Relaxed structures: In3AsSb2

Films of In3AsSb2 were cut with (010) or (100) faces. Each has the bulk's composition, and bare surfaces. Indices refer to the conventional cell of the ordered crystal (C2/m). The in-plane lattice was held at the bulk's, and all atoms relaxed.

In3AsSb2 (C2/m), relaxed in r2SCAN:
{"group": "C2/m", "cell": {"a": 6.081, "b": 5.948, "c": 18.221, "beta": 90.5}, "sites": [["As", "4i", 0.0706, 0, 0.0641], ["In", "4i", 0.0131, 0.5, 0.3988], ["In", "4i", 0.0411, 0, 0.7764], ["In", "4i", 0.0892, 0.5, 0.0764], ["Sb", "4i", 0.0108, 0, 0.4222], ["Sb", "4i", 0.0427, 0.5, 0.7626]]}

In3AsSb2 (C2/m), relaxed in PBEsol:
{"group": "C2/m", "cell": {"a": 6.079, "b": 5.902, "c": 17.464, "beta": 90.16}, "sites": [["As", "4i", 0.075, 0, 0.9336], ["In", "4i", 0.0588, 0.5, 0.5951], ["In", "4i", 0.069, 0, 0.2319], ["In", "4i", 0.0945, 0.5, 0.9214], ["Sb", "4i", 0.0544, 0, 0.5799], ["Sb", "4i", 0.072, 0.5, 0.2412]]}

In3AsSb2 (C2/m), relaxed in r2SCAN+D4:
{"group": "C2/m", "cell": {"a": 6.057, "b": 5.928, "c": 18.004, "beta": 90.39}, "sites": [["As", "4i", 0.0706, 0, 0.0648], ["In", "4i", 0.025, 0.5, 0.4002], ["In", "4i", 0.0464, 0, 0.7742], ["In", "4i", 0.0891, 0.5, 0.077], ["Sb", "4i", 0.0224, 0, 0.4216], ["Sb", "4i", 0.0481, 0.5, 0.7617]]}

The (010) surface of In3AsSb2 (C2/m), 8.9 Å film, relaxed in r2SCAN:
36
Lattice="18.2204 0.1029 0 0.0195 6.0803 0 0 0 18.9024" pbc="T T F"
Sb 7.71 3.091 6.306
Sb 10.53 3.092 6.306
Sb 13.819 0.133 6.433
Sb 4.421 6.051 6.433
In 10.782 0.068 6.46
In 4.472 3.006 6.482
In 13.768 3.178 6.482
In 7.458 6.115 6.46
In 16.782 0.408 6.678
In 1.458 5.776 6.678
As 1.224 2.971 6.852
As 17.016 3.212 6.852
Sb 7.679 0.061 9.451
As 17.014 0.097 9.451
In 13.66 0.166 9.451
In 1.735 2.744 9.451
Sb 4.609 3.008 9.451
In 7.594 3.094 9.451
In 10.646 3.089 9.451
Sb 13.631 3.175 9.451
In 16.505 3.439 9.451
In 4.58 6.017 9.451
As 1.226 6.086 9.451
Sb 10.561 6.122 9.451
As 1.224 2.971 12.05
As 17.016 3.212 12.05
In 16.782 0.408 12.224
In 1.458 5.776 12.224
In 10.782 0.068 12.442
In 4.472 3.006 12.421
In 13.768 3.178 12.421
In 7.458 6.115 12.442
Sb 13.819 0.133 12.47
Sb 4.421 6.051 12.47
Sb 7.71 3.091 12.597
Sb 10.53 3.092 12.597

The (010) surface of In3AsSb2 (C2/m), 8.9 Å film, relaxed in PBEsol:
36
Lattice="17.4627 -0.0017 0 -0.0162 6.0791 0 0 0 18.9024" pbc="T T F"
Sb 4.229 0.3 6.422
Sb 7.332 2.786 6.396
Sb 10.115 3.291 6.396
Sb 13.217 5.777 6.422
In 10.293 0.223 6.476
In 13.204 2.762 6.488
In 4.243 3.315 6.488
In 7.153 5.855 6.476
In 16.069 0.392 6.7
In 1.378 5.685 6.7
As 1.214 2.878 6.824
As 16.233 3.199 6.824
As 16.242 0.092 9.451
In 4.375 0.411 9.451
Sb 10.112 0.438 9.451
In 7.252 2.576 9.451
Sb 13.003 2.622 9.451
In 1.676 2.659 9.451
In 15.771 3.418 9.451
Sb 4.443 3.455 9.451
In 10.194 3.501 9.451
Sb 7.335 5.639 9.451
In 13.072 5.666 9.451
As 1.204 5.985 9.451
As 1.214 2.878 12.079
As 16.233 3.199 12.079
In 16.069 0.392 12.202
In 1.378 5.685 12.202
In 10.293 0.223 12.426
In 13.204 2.762 12.414
In 4.243 3.315 12.414
In 7.153 5.855 12.426
Sb 4.229 0.3 12.48
Sb 7.332 2.786 12.506
Sb 10.115 3.291 12.506
Sb 13.217 5.777 12.48

The (100) surface of In3AsSb2 (C2/m), 9.1 Å film, relaxed in r2SCAN:
36
Lattice="18.2204 0 0 0 5.9488 0 0 0 20.231" pbc="T T F"
Sb 10.577 2.974 5.785
In 10.988 0 6.561
Sb 4.611 0 6.774
In 13.392 2.974 6.986
Sb 7.977 2.974 7.086
In 16.886 0 7.2
In 4.836 2.974 7.242
Sb 13.876 0 7.296
In 1.653 0 7.428
As 17.185 2.974 7.411
In 7.558 0 7.505
As 1.35 2.974 7.658
In 10.336 2.974 8.975
Sb 10.503 0 9.64
In 4.774 0 9.795
In 16.387 2.974 9.944
As 17.038 0 10.013
Sb 13.474 2.974 9.971
As 1.215 0 10.218
In 1.866 2.974 10.287
Sb 4.779 2.974 10.26
In 13.479 0 10.436
Sb 7.75 0 10.591
In 7.917 2.974 11.256
As 16.903 2.974 12.573
In 10.695 0 12.726
In 16.599 0 12.803
As 1.068 2.974 12.82
Sb 4.377 0 12.935
In 1.367 0 13.031
In 13.417 2.974 12.989
Sb 10.276 2.974 13.145
In 4.86 2.974 13.245
Sb 13.642 0 13.457
In 7.265 0 13.67
Sb 7.676 2.974 14.446

The (100) surface of In3AsSb2 (C2/m), 9.1 Å film, relaxed in PBEsol:
36
Lattice="17.4627 0 0 0 5.9022 0 0 0 20.231" pbc="T T F"
Sb 10.098 2.951 5.896
Sb 4.428 0 6.6
In 10.486 0 6.601
In 16.232 0 7.056
In 12.94 2.951 7.052
As 16.507 2.951 7.089
In 4.307 2.951 7.16
Sb 7.523 2.951 7.226
Sb 13.321 0 7.449
In 7.265 0 7.547
In 1.645 0 7.605
As 1.345 2.951 7.88
In 9.945 2.951 9.032
In 4.421 0 9.637
In 15.779 2.951 9.645
Sb 10.124 0 9.65
As 16.269 0 9.869
Sb 12.906 2.951 10.077
Sb 4.587 2.951 10.154
As 1.225 0 10.362
Sb 7.369 0 10.581
In 13.073 0 10.594
In 1.715 2.951 10.586
In 7.549 2.951 11.2
As 16.149 2.951 12.351
In 15.849 0 12.626
In 10.229 0 12.684
Sb 4.172 0 12.782
Sb 9.971 2.951 13.005
As 0.987 2.951 13.142
In 13.187 2.951 13.071
In 1.262 0 13.175
In 4.554 2.951 13.179
In 7.008 0 13.63
Sb 13.066 0 13.631
Sb 7.395 2.951 14.335

The (100) surface of In3AsSb2 (C2/m), 9.1 Å film, relaxed in r2SCAN+D4:
36
Lattice="18.0149 0 0 0 5.9281 0 0 0 20.231" pbc="T T F"
Sb 10.442 2.964 5.82
In 10.835 0 6.578
Sb 4.552 0 6.733
In 13.259 2.964 7.02
Sb 7.859 2.964 7.135
In 16.69 0 7.19
In 4.713 2.964 7.214
Sb 13.712 0 7.311
In 1.639 0 7.45
As 16.978 2.964 7.38
In 7.47 0 7.516
As 1.347 2.964 7.682
In 10.231 2.964 9.003
Sb 10.394 0 9.648
In 4.678 0 9.766
In 16.208 2.964 9.915
As 16.829 0 10
Sb 13.311 2.964 10.006
As 1.218 0 10.231
Sb 4.736 2.964 10.225
In 1.839 2.964 10.316
In 13.37 0 10.465
Sb 7.654 0 10.583
In 7.816 2.964 11.228
As 16.7 2.964 12.549
In 10.577 0 12.715
In 16.408 0 12.781
Sb 4.335 0 12.92
As 1.069 2.964 12.851
In 1.357 0 13.041
In 13.334 2.964 13.018
Sb 10.188 2.964 13.096
In 4.788 2.964 13.211
Sb 13.495 0 13.498
In 7.213 0 13.653
Sb 7.605 2.964 14.411
